Computed properties of Cs2Rb6Te3Se (Fmm2)

This crystal was derived from CsRb3S2 (P-4m2) by replacing S by Te, then replacing 25% of the Te by Se in an ordered pattern.

Method
HSE06: hybrid DFT, gave the structure
r2SCAN: meta-GGA DFT, relaxed for itself
SevenNet-0: machine-learned potential, relaxed for itself
PBEsol: plane-wave DFT, relaxed for itself

Computing times, on virtual CPUs of a shared AMD EPYC server
Method | k-points | One run
HSE06 | 3×3×3 | 81 s on 4 CPUs
PBEsol | 3×3×3 | 65 s on 1 CPU
r2SCAN | 3×3×3 | 1.7 min on 1 CPU
SevenNet-0 | n/a | under 1 s on 1 CPU
One run is the wall time to compute the 12-atom cell from scratch, at fixed geometry with those k-points, plus any analysis of its bands, orbitals and charges, which differs between methods.

Spin-orbit coupling is left out of the properties listed below, though the crystal holds Te.

Structure
The crystal is orthorhombic (Fmm2). Its primitive cell in POSCAR format:
Cs2Rb6Te3Se
1.0
-6.043 6.0408 0
-6.043 -6.0408 0
6.043 0 8.5353
Se Te Rb Cs
1 3 6 2
Direct
0.3788 0.8788 0.2575
0.8783 0.3783 0.2565
0.1215 0.1215 0.7429
0.6215 0.6215 0.7429
0.0065 0.5065 0.0042
0.4977 0.9977 0.0042
0.2536 0.7536 0.4937
0.7401 0.2401 0.4937
0.2541 0.2408 0.4949
0.7408 0.7541 0.4949
0.0121 0.9951 0.0073
0.4951 0.5121 0.0073

Properties
Property | HSE06 | r2SCAN | SevenNet-0 | PBEsol
Band gap (eV) | 2.53 | 2.13 | n/a | 1.76
Formation energy (eV/atom) | −1.128 | −1.223 | −1.048 | −1.009
Volume per atom (Å³) | 51.93 | 51.84 | 52.77 | 49.52
Mean static permittivity | n/a | n/a | n/a | 6.3
Bulk modulus (GPa) | n/a | n/a | 11 | 13
Harmonic-mean electron mass (m_e) | n/a | 0.327 | n/a | 0.304

In HSE06 the gap is indirect.

Stability
At 0 K, HSE06 finds no imaginary vibration at the zone centre. Its HSE06 energy of mixing from CsRb3Te2 and CsRb3Se2 in the P-4m2 structure is +4 meV/atom.